SrKTlO2 (C2/m)

SrKTlO2 was built from SrTl2O2 (R-3m) by replacing 50% of the Tl by K in an ordered pattern.

We optimised the atoms and lattice with plane-wave rVV10 in our DFT code, keeping the symmetry. We then ran G0W0@PBEsol (VASP) on the result.

Computing times, on virtual CPUs of a shared Intel Xeon server
Method | k-points | One run
rVV10 (our DFT code) | 7×5×7 | 2.9 min on 1 CPU
r2SCAN+D3(BJ) (our DFT code) | 7×5×7 | 2.6 min on 1 CPU
HSE12 (our DFT code) | 4×3×4 | 2.7 min on 2 CPUs
HSE06+D3(BJ) (our DFT code) | 4×3×4 | 70 s on 2 CPUs
HSE06+D3(BJ) (VASP) | 4×3×4 | not given
G0W0@PBEsol (VASP) | 4×2×4 | not given
evGW0@r2SCAN (VASP) | 3×2×3 | not given
One run is the wall time to compute the 10-atom cell from scratch, at fixed geometry with those k-points, plus any analysis of its bands, orbitals and charges, which differs between methods. Semilocal runs correct the energies, forces and stresses of HSE06+D3(BJ) (our DFT code) for a coarse k-mesh, and a single run's time leaves them out.

The G0W0@PBEsol k-mesh misses a band edge, which was reached by a step of 0.23 eV along the rVV10 bands. Spin-orbit coupling is left out of the properties listed below, though the crystal holds Tl. The geometry comes from the rVV10 functional, which tends to make lattice constants too large, by up to about 3%.

The crystal is monoclinic (C2/m). Its primitive cell in JSON:
{"lattice_angstrom": [[1.8434, -3.1928, 0.0], [5.4735, 3.1601, -0.3831], [-2.3123, 0.7935, 9.2309]], "species": ["O", "O", "O", "O", "Sr", "Sr", "K", "K", "Tl", "Tl"], "fractional": [[0.0796, 0.7355, 0.1592], [0.5774, 0.2055, 0.1548], [0.9226, 0.2945, 0.8452], [0.4204, 0.7645, 0.8408], [0.9972, 0.0013, 0.9945], [0.5028, 0.4987, 0.0055], [0.3331, 0.05, 0.6662], [0.1669, 0.45, 0.3338], [0.8447, 0.5465, 0.6894], [0.6553, 0.9535, 0.3106]]}

Property | rVV10 | G0W0@PBEsol
Band gap (eV) | 1.87 | 2.97
Formation energy (eV/atom) | −1.867 | n/a
Volume per atom (Å³) | 21.28 | n/a
Bulk modulus (GPa) | 37 | n/a

In rVV10 the gap is indirect; the valence edge is mainly O p and Tl s. The self-consistent evGW0@r2SCAN in the program VASP gives a band gap of 3.20 eV. The hybrid HSE06+D3(BJ) in our DFT code disagrees on the volume per atom, giving 19.77 Å³.

At 0 K, rVV10 finds no imaginary vibration at the zone centre. Its rVV10 energy of mixing from SrTl2O2 and SrK2O2 in the R-3m structure is −129 meV/atom.